Relaxed structures: Ti3TaWC5

One point defect at a time was put into Ti3TaWC5: C vacancy (site 2 of 5); Ta-on-Ti antisite (site 3 of 3); Ti-on-Ta antisite. The perfect cell has 40 atoms. Its lattice was held, and the atoms relaxed.

Ti3TaWC5 (R3m), relaxed in r2SCAN+SOC:
{"group": "R3m", "cell": {"a": 3.081, "c": 37.789}, "sites": [["C", "3a", 0, 0, 0.2], ["C", "3a", 0, 0, 0.4009], ["C", "3a", 0, 0, 0.5993], ["C", "3a", 0, 0, 0.8005], ["C", "3a", 0, 0, 0.9991], ["Ta", "3a", 0, 0, 0.6998], ["Ti", "3a", 0, 0, 0.101], ["Ti", "3a", 0, 0, 0.2991], ["Ti", "3a", 0, 0, 0.9002], ["W", "3a", 0, 0, 0.5002]]}

A neutral C vacancy (site 2 of 5) in Ti3TaWC5 (R3m), 40-atom cell, relaxed in r2SCAN:
{"group": "R3m", "cell": {"a": 6.164, "c": 37.794}, "sites": [["C", "3a", 0, 0, 0.0987], ["C", "3a", 0, 0, 0.2999], ["C", "3a", 0, 0, 0.5016], ["C", "3a", 0, 0, 0.6998], ["C", "9b", 0, 0.5, 0.9006], ["C", "9b", 0.0005, 0.5002, 0.6991], ["C", "9b", 0.0012, 0.5006, 0.5013], ["C", "9b", 0.1667, 0.3334, 0.4323], ["C", "9b", 0.1674, 0.3347, 0.6326], ["Ta", "3a", 0, 0, 0.801], ["Ta", "9b", 0.0008, 0.5004, 0.8002], ["Ti", "3a", 0, 0, 0.2019], ["Ti", "3a", 0, 0, 0.3983], ["Ti", "3a", 0, 0, 0.5989], ["Ti", "9b", 0.012, 0.506, 0.1998], ["Ti", "9b", 0.1668, 0.3336, 0.7328], ["Ti", "9b", 0.1729, 0.3459, 0.9353], ["W", "3a", 0, 0, 0.9993], ["W", "9b", 0.1717, 0.3435, 0.3326]]}

A neutral C vacancy (site 2 of 5) in Ti3TaWC5 (R3m), 40-atom cell, relaxed in PBEsol:
{"group": "R3m", "cell": {"a": 6.126, "c": 37.532}, "sites": [["C", "3a", 0, 0, 0.3005], ["C", "3a", 0, 0, 0.4982], ["C", "3a", 0, 0, 0.7005], ["C", "3a", 0, 0, 0.9014], ["C", "9b", 0.0002, 0.5001, 0.0994], ["C", "9b", 0.0003, 0.5001, 0.9012], ["C", "9b", 0.0011, 0.5006, 0.7008], ["C", "9b", 0.1669, 0.3338, 0.634], ["C", "9b", 0.1673, 0.3345, 0.8317], ["Ta", "3a", 0, 0, 0.199], ["Ta", "9b", 0.1671, 0.3341, 0.5331], ["Ti", "3a", 0, 0, 0.4009], ["Ti", "3a", 0, 0, 0.6013], ["Ti", "3a", 0, 0, 0.7983], ["Ti", "9b", 0.0007, 0.5004, 0.6005], ["Ti", "9b", 0.0126, 0.5063, 0.3983], ["Ti", "9b", 0.1726, 0.3452, 0.1334], ["W", "3a", 0, 0, 0.0009], ["W", "9b", 0.0048, 0.5024, 0.0008]]}

A neutral C vacancy (site 2 of 5) in Ti3TaWC5 (R3m), 40-atom cell, relaxed in r2SCAN+SOC:
{"group": "R3m", "cell": {"a": 6.163, "c": 37.789}, "sites": [["C", "3a", 0, 0, 0.3], ["C", "3a", 0, 0, 0.4984], ["C", "3a", 0, 0, 0.7001], ["C", "3a", 0, 0, 0.9013], ["C", "9b", 0.0016, 0.5008, 0.7008], ["C", "9b", 0.1667, 0.3334, 0.2343], ["C", "9b", 0.1667, 0.3335, 0.4328], ["C", "9b", 0.1669, 0.3338, 0.6343], ["C", "9b", 0.1673, 0.3345, 0.832], ["Ta", "3a", 0, 0, 0.199], ["Ta", "9b", 0.167, 0.334, 0.5332], ["Ti", "3a", 0, 0, 0.4012], ["Ti", "3a", 0, 0, 0.6018], ["Ti", "3a", 0, 0, 0.7981], ["Ti", "9b", 0.0123, 0.5062, 0.398], ["Ti", "9b", 0.1667, 0.3334, 0.9339], ["Ti", "9b", 0.1726, 0.3452, 0.1335], ["W", "3a", 0, 0, 0.0006], ["W", "9b", 0.0123, 0.5061, 0.0007]]}

A neutral Ta-on-Ti antisite (site 3 of 3) in Ti3TaWC5 (R3m), 40-atom cell, relaxed in r2SCAN:
{"group": "R3m", "cell": {"a": 6.164, "c": 37.794}, "sites": [["C", "3a", 0, 0, 0.0011], ["C", "3a", 0, 0, 0.2016], ["C", "3a", 0, 0, 0.4004], ["C", "3a", 0, 0, 0.5992], ["C", "3a", 0, 0, 0.8012], ["C", "9b", 0.0009, 0.5004, 0.4007], ["C", "9b", 0.003, 0.5015, 0.1987], ["C", "9b", 0.1668, 0.3336, 0.9326], ["C", "9b", 0.1668, 0.3336, 0.1326], ["C", "9b", 0.1669, 0.3338, 0.3344], ["Ta", "3a", 0, 0, 0.3003], ["Ta", "3a", 0, 0, 0.8978], ["Ta", "9b", 0.0006, 0.5003, 0.3005], ["Ti", "3a", 0, 0, 0.0989], ["Ti", "3a", 0, 0, 0.7013], ["Ti", "9b", 0.0001, 0.5001, 0.1003], ["Ti", "9b", 0.0043, 0.5022, 0.899], ["Ti", "9b", 0.1672, 0.3343, 0.0344], ["W", "3a", 0, 0, 0.5006], ["W", "9b", 0.1775, 0.3551, 0.8326]]}

A neutral Ta-on-Ti antisite (site 3 of 3) in Ti3TaWC5 (R3m), 40-atom cell, relaxed in PBEsol:
{"group": "R3m", "cell": {"a": 6.126, "c": 37.532}, "sites": [["C", "3a", 0, 0, 0.1991], ["C", "3a", 0, 0, 0.401], ["C", "3a", 0, 0, 0.5995], ["C", "3a", 0, 0, 0.7989], ["C", "3a", 0, 0, 0.9986], ["C", "9b", 0, 0.5, 0.2009], ["C", "9b", 0.0005, 0.5003, 0.9986], ["C", "9b", 0.0012, 0.5006, 0.4007], ["C", "9b", 0.1671, 0.3342, 0.9326], ["C", "9b", 0.1684, 0.3367, 0.1346], ["Ta", "3a", 0, 0, 0.1017], ["Ta", "3a", 0, 0, 0.6996], ["Ta", "9b", 0.167, 0.334, 0.0328], ["Ti", "3a", 0, 0, 0.2987], ["Ti", "3a", 0, 0, 0.9008], ["Ti", "9b", 0.0006, 0.5003, 0.2989], ["Ti", "9b", 0.1668, 0.3337, 0.2332], ["Ti", "9b", 0.1685, 0.3369, 0.4343], ["W", "3a", 0, 0, 0.5], ["W", "9b", 0.0169, 0.5085, 0.5007]]}

A neutral Ta-on-Ti antisite (site 3 of 3) in Ti3TaWC5 (R3m), 40-atom cell, relaxed in r2SCAN+SOC:
{"group": "R3m", "cell": {"a": 6.163, "c": 37.789}, "sites": [["C", "3a", 0, 0, 0.1988], ["C", "3a", 0, 0, 0.4008], ["C", "3a", 0, 0, 0.5996], ["C", "3a", 0, 0, 0.7983], ["C", "3a", 0, 0, 0.9989], ["C", "9b", 0.0002, 0.5001, 0.4007], ["C", "9b", 0.0003, 0.5002, 0.2008], ["C", "9b", 0.0004, 0.5002, 0.9989], ["C", "9b", 0.1671, 0.3342, 0.9327], ["C", "9b", 0.1681, 0.3362, 0.1347], ["Ta", "3a", 0, 0, 0.1022], ["Ta", "3a", 0, 0, 0.6997], ["Ta", "9b", 0.167, 0.3339, 0.0328], ["Ti", "3a", 0, 0, 0.2987], ["Ti", "3a", 0, 0, 0.9011], ["Ti", "9b", 0.001, 0.5005, 0.2989], ["Ti", "9b", 0.1667, 0.3334, 0.233], ["Ti", "9b", 0.1689, 0.3377, 0.4343], ["W", "3a", 0, 0, 0.4994], ["W", "9b", 0.0225, 0.5112, 0.5007]]}

A neutral Ti-on-Ta antisite in Ti3TaWC5 (R3m), 40-atom cell, relaxed in r2SCAN:
{"group": "R3m", "cell": {"a": 6.164, "c": 37.794}, "sites": [["C", "3a", 0, 0, 0.0991], ["C", "3a", 0, 0, 0.3001], ["C", "3a", 0, 0, 0.5009], ["C", "3a", 0, 0, 0.6996], ["C", "3a", 0, 0, 0.9006], ["C", "9b", 0, 0.5, 0.3001], ["C", "9b", 0.0004, 0.5002, 0.9005], ["C", "9b", 0.0018, 0.5009, 0.5006], ["C", "9b", 0.1667, 0.3334, 0.0329], ["C", "9b", 0.1675, 0.335, 0.4327], ["Ta", "9b", 0.1667, 0.3333, 0.1336], ["Ti", "3a", 0, 0, 0.201], ["Ti", "3a", 0, 0, 0.399], ["Ti", "3a", 0, 0, 0.5995], ["Ti", "3a", 0, 0, 0.8003], ["Ti", "9b", 0.0003, 0.5001, 0.5997], ["Ti", "9b", 0.0013, 0.5007, 0.3996], ["Ti", "9b", 0.1672, 0.3344, 0.5339], ["W", "3a", 0, 0, 0], ["W", "9b", 0.1671, 0.3342, 0.3332]]}

A neutral Ti-on-Ta antisite in Ti3TaWC5 (R3m), 40-atom cell, relaxed in PBEsol:
{"group": "R3m", "cell": {"a": 6.126, "c": 37.532}, "sites": [["C", "3a", 0, 0, 0.2003], ["C", "3a", 0, 0, 0.401], ["C", "3a", 0, 0, 0.5995], ["C", "3a", 0, 0, 0.8005], ["C", "3a", 0, 0, 0.9989], ["C", "9b", 0, 0.5, 0.8003], ["C", "9b", 0.0022, 0.5011, 0.4007], ["C", "9b", 0.1667, 0.3334, 0.5334], ["C", "9b", 0.1668, 0.3337, 0.9328], ["C", "9b", 0.1678, 0.3356, 0.3326], ["Ta", "9b", 0, 0.5, 0.6997], ["Ti", "3a", 0, 0, 0.1008], ["Ti", "3a", 0, 0, 0.2991], ["Ti", "3a", 0, 0, 0.6997], ["Ti", "3a", 0, 0, 0.9004], ["Ti", "9b", 0.0009, 0.5005, 0.2994], ["Ti", "9b", 0.1667, 0.3334, 0.2337], ["Ti", "9b", 0.1672, 0.3344, 0.4338], ["W", "3a", 0, 0, 0.5], ["W", "9b", 0.1671, 0.3342, 0.8335]]}

A neutral Ti-on-Ta antisite in Ti3TaWC5 (R3m), 40-atom cell, relaxed in r2SCAN+SOC:
{"group": "R3m", "cell": {"a": 6.163, "c": 37.789}, "sites": [["C", "3a", 0, 0, 0.1998], ["C", "3a", 0, 0, 0.4008], ["C", "3a", 0, 0, 0.5994], ["C", "3a", 0, 0, 0.8004], ["C", "3a", 0, 0, 0.9992], ["C", "9b", 0, 0.5, 0.8005], ["C", "9b", 0.0015, 0.5008, 0.4006], ["C", "9b", 0.1667, 0.3334, 0.5333], ["C", "9b", 0.1669, 0.3338, 0.9328], ["C", "9b", 0.1675, 0.335, 0.3328], ["Ta", "9b", 0, 0.5, 0.6997], ["Ti", "3a", 0, 0, 0.101], ["Ti", "3a", 0, 0, 0.299], ["Ti", "3a", 0, 0, 0.6997], ["Ti", "3a", 0, 0, 0.9005], ["Ti", "9b", 0.0011, 0.5005, 0.2994], ["Ti", "9b", 0.1668, 0.3336, 0.2337], ["Ti", "9b", 0.1673, 0.3347, 0.4338], ["W", "3a", 0, 0, 0.5], ["W", "9b", 0.0009, 0.5005, 0.5002]]}
